Crystal record: Ta5NbCN2 (P1)

This crystal was modelled from Ta5NbN3 (Cm; itself made from Ta2N by substitution) by replacing 33.3% of the N by C in an ordered pattern.

We optimised the atoms and lattice with plane-wave PBE. For comparison we relaxed it with the machine-learned potential MACE-MPA-0 and r2SCAN.

Computing times, on virtual CPUs of a shared Intel Xeon (Granite Rapids) server
Method | k-points | Work | Runs | Total CPU time
PBE | 7×7×6 | 4 cells of 9 atoms, relaxed | 23 | 24 min
r2SCAN | 7×7×6 | 4 cells of 9 atoms, relaxed | 18 | 32 min
MACE-MPA-0 | n/a | 4 cells of 9 atoms, relaxed, some with phonons and elastic constants | 342 | 7.3 min
This crystal was computed as one of a series. A total includes any relaxation, mostly from another method's geometry, and further runs for band edges, spin states, other properties or references, whose cells and meshes can differ.

The density of states is a broadened average over interpolated bands, and can be 20% or more from the value at the Fermi level itself. The formation energy's elemental references include diamond-cubic C.

Triclinic, P1 (No. 1), with a = 4.951 Å, b = 5.340 Å, c = 5.346 Å, α = 60.1°, β = 89.9°, γ = 89.9°
C (0.500, 0.668, 0.665)
N (0.501, 0.333, 0.336), (0.000, 0.998, 0.000)
Nb (0.247, 0.336, 0.000)
Ta (0.755, 0.001, 0.335), (0.755, 0.336, 0.664), (0.751, 0.664, 0.000), (0.246, 0.001, 0.664), (0.246, 0.664, 0.335)

Property | Method and value
Formation energy (eV/atom) | PBE gives −0.837, MACE-MPA-0 gives −0.781, r2SCAN gives −0.938
Volume per atom (Å³) | PBE gives 13.61, MACE-MPA-0 gives 13.77, r2SCAN gives 13.45
Bulk modulus (GPa) | MACE-MPA-0 gives 287
Density of states within 0.4 eV of E_F (states/eV per atom) | PBE gives 0.32, r2SCAN gives 0.30

It has no band gap in PBE, and the states at the Fermi level are mainly Ta d.

At 0 K, MACE-MPA-0 finds no imaginary vibration in a supercell of 72 atoms. Its PBE energy of mixing from Ta5NbN3 and Ta5NbC3 in the Cm structure is −25 meV/atom.